Relaxed structures: Ca4ZnCdAs4

In Ca4ZnCdAs4, every Ca atom was replaced by Mg, Sr or Ba. Each began in the structure of Ca4ZnCdAs4, and the atoms and the lattice relaxed within its symmetry.

Ca4ZnCdAs4 (Cm), relaxed in PBEsol (our DFT code):
{"group": "Cm", "cell": {"a": 15.999, "b": 4.226, "c": 7.05, "beta": 91.03}, "sites": [["As", "2a", 0.0673, 0.5, 0.2991], ["As", "2a", 0.1721, 0, 0.7564], ["As", "2a", 0.3195, 0.5, 0.2661], ["As", "2a", 0.4379, 0, 0.7848], ["Ca", "2a", 0.033, 0, 0.002], ["Ca", "2a", 0.2015, 0, 0.3446], ["Ca", "2a", 0.2977, 0.5, 0.8366], ["Ca", "2a", 0.4717, 0.5, 0.5034], ["Cd", "2a", 0.4035, 0, 0.1633], ["Zn", "2a", 0.0959, 0.5, 0.6622]]}

Ca4ZnCdAs4 (Cm), relaxed in vdW-DF2 (VASP):
{"group": "Cm", "cell": {"a": 16.719, "b": 4.35, "c": 7.366, "beta": 90.94}, "sites": [["As", "2a", 0.0628, 0.5, 0.2176], ["As", "2a", 0.1832, 0, 0.7316], ["As", "2a", 0.3247, 0.5, 0.2406], ["As", "2a", 0.4326, 0, 0.7047], ["Ca", "2a", 0.0322, 0, 0.5002], ["Ca", "2a", 0.2011, 0, 0.1549], ["Ca", "2a", 0.3, 0.5, 0.6482], ["Ca", "2a", 0.464, 0.5, 0.003], ["Cd", "2a", 0.0972, 0.5, 0.839], ["Zn", "2a", 0.4023, 0, 0.3414]]}

Mg4ZnCdAs4 (Cm), relaxed in r2SCAN (GPAW):
{"group": "Cm", "cell": {"a": 15.455, "b": 4.007, "c": 6.719, "beta": 90.75}, "sites": [["As", "2a", 0.0695, 0.5, 0.2838], ["As", "2a", 0.1853, 0, 0.7629], ["As", "2a", 0.3067, 0.5, 0.2723], ["As", "2a", 0.4398, 0, 0.7693], ["Cd", "2a", 0.4038, 0, 0.1573], ["Mg", "2a", 0.0488, 0, 0.9923], ["Mg", "2a", 0.1961, 0, 0.3638], ["Mg", "2a", 0.298, 0.5, 0.8634], ["Mg", "2a", 0.4537, 0.5, 0.4966], ["Zn", "2a", 0.0984, 0.5, 0.6568]]}

Sr4ZnCdAs4 (Cm), relaxed in vdW-DF2 (VASP):
{"group": "Cm", "cell": {"a": 17.449, "b": 4.517, "c": 7.806, "beta": 91.24}, "sites": [["As", "2a", 0.066, 0.5, 0.3031], ["As", "2a", 0.1702, 0, 0.7496], ["As", "2a", 0.3221, 0.5, 0.2576], ["As", "2a", 0.436, 0, 0.7932], ["Cd", "2a", 0.4035, 0, 0.1599], ["Sr", "2a", 0.0353, 0, 0.001], ["Sr", "2a", 0.2029, 0, 0.3511], ["Sr", "2a", 0.297, 0.5, 0.8466], ["Sr", "2a", 0.4679, 0.5, 0.5061], ["Zn", "2a", 0.0991, 0.5, 0.6505]]}

Sr4ZnCdAs4 (Cm), relaxed in r2SCAN (GPAW):
{"group": "Cm", "cell": {"a": 16.762, "b": 4.402, "c": 7.635, "beta": 91.19}, "sites": [["As", "2a", 0.0647, 0.5, 0.3104], ["As", "2a", 0.1662, 0, 0.741], ["As", "2a", 0.3254, 0.5, 0.2475], ["As", "2a", 0.4392, 0, 0.7974], ["Cd", "2a", 0.406, 0, 0.1602], ["Sr", "2a", 0.0358, 0, 0.007], ["Sr", "2a", 0.2046, 0, 0.3484], ["Sr", "2a", 0.2951, 0.5, 0.8418], ["Sr", "2a", 0.4683, 0.5, 0.5093], ["Zn", "2a", 0.0946, 0.5, 0.6556]]}

Ba4ZnCdAs4 (Cm), relaxed in vdW-DF2 (VASP) (doubtful: this method may have relaxed the cell to another structure than the given one):
{"group": "Cm", "cell": {"a": 18.613, "b": 4.662, "c": 8.218, "beta": 92.37}, "sites": [["As", "2a", 0.0717, 0.5, 0.1887], ["As", "2a", 0.1731, 0, 0.7412], ["As", "2a", 0.3354, 0.5, 0.2573], ["As", "2a", 0.4341, 0, 0.6889], ["Ba", "2a", 0.0313, 0, 0.4811], ["Ba", "2a", 0.2053, 0, 0.1508], ["Ba", "2a", 0.2939, 0.5, 0.6538], ["Ba", "2a", 0.4661, 0.5, 0.9946], ["Cd", "2a", 0.1021, 0.5, 0.8458], ["Zn", "2a", 0.387, 0, 0.3793]]}

Ba4ZnCdAs4 (Cm), relaxed in r2SCAN (GPAW) (doubtful: this method may have relaxed the cell to another structure than the given one):
{"group": "Cm", "cell": {"a": 17.919, "b": 4.51, "c": 8.095, "beta": 93.02}, "sites": [["As", "2a", 0.0713, 0.5, 0.1788], ["As", "2a", 0.17, 0, 0.75], ["As", "2a", 0.3394, 0.5, 0.2702], ["As", "2a", 0.4376, 0, 0.6837], ["Ba", "2a", 0.0328, 0, 0.4738], ["Ba", "2a", 0.2068, 0, 0.1498], ["Ba", "2a", 0.2921, 0.5, 0.6562], ["Ba", "2a", 0.464, 0.5, 0.9918], ["Cd", "2a", 0.0979, 0.5, 0.842], ["Zn", "2a", 0.3881, 0, 0.3852]]}

Sr4ZnCdAs4 (Cm), held on the lattice of Ca4ZnCdAs4, relaxed in PBEsol (our DFT code):
{"group": "Cm", "cell": {"a": 15.999, "b": 4.226, "c": 7.05, "beta": 91.03}, "sites": [["As", "2a", 0.0668, 0.5, 0.3055], ["As", "2a", 0.1704, 0, 0.751], ["As", "2a", 0.3219, 0.5, 0.259], ["As", "2a", 0.4375, 0, 0.7913], ["Cd", "2a", 0.404, 0, 0.1644], ["Sr", "2a", 0.0339, 0, 0.0084], ["Sr", "2a", 0.2034, 0, 0.3365], ["Sr", "2a", 0.2961, 0.5, 0.8301], ["Sr", "2a", 0.4705, 0.5, 0.5082], ["Zn", "2a", 0.0955, 0.5, 0.6641]]}

Sr4ZnCdAs4 (Cm), held on the lattice of Ca4ZnCdAs4, relaxed in vdW-DF2 (VASP):
{"group": "Cm", "cell": {"a": 16.717, "b": 4.35, "c": 7.365, "beta": 90.94}, "sites": [["As", "2a", 0.0676, 0.5, 0.3001], ["As", "2a", 0.1725, 0, 0.7554], ["As", "2a", 0.3202, 0.5, 0.2644], ["As", "2a", 0.4356, 0, 0.7882], ["Cd", "2a", 0.4028, 0, 0.1624], ["Sr", "2a", 0.0344, 0, 0.0033], ["Sr", "2a", 0.2022, 0, 0.3428], ["Sr", "2a", 0.2971, 0.5, 0.8372], ["Sr", "2a", 0.4695, 0.5, 0.5051], ["Zn", "2a", 0.098, 0.5, 0.6596]]}

Sr4ZnCdAs4 (Cm), held on the lattice of Ca4ZnCdAs4, relaxed in r2SCAN (GPAW):
{"group": "Cm", "cell": {"a": 16.186, "b": 4.251, "c": 7.177, "beta": 91.04}, "sites": [["As", "2a", 0.062, 0.5, 0.2063], ["As", "2a", 0.1773, 0, 0.7437], ["As", "2a", 0.3307, 0.5, 0.2514], ["As", "2a", 0.4338, 0, 0.6926], ["Cd", "2a", 0.0956, 0.5, 0.8368], ["Sr", "2a", 0.0306, 0, 0.4906], ["Sr", "2a", 0.204, 0, 0.1686], ["Sr", "2a", 0.2966, 0.5, 0.662], ["Sr", "2a", 0.4652, 0.5, 0.9908], ["Zn", "2a", 0.4043, 0, 0.3386]]}
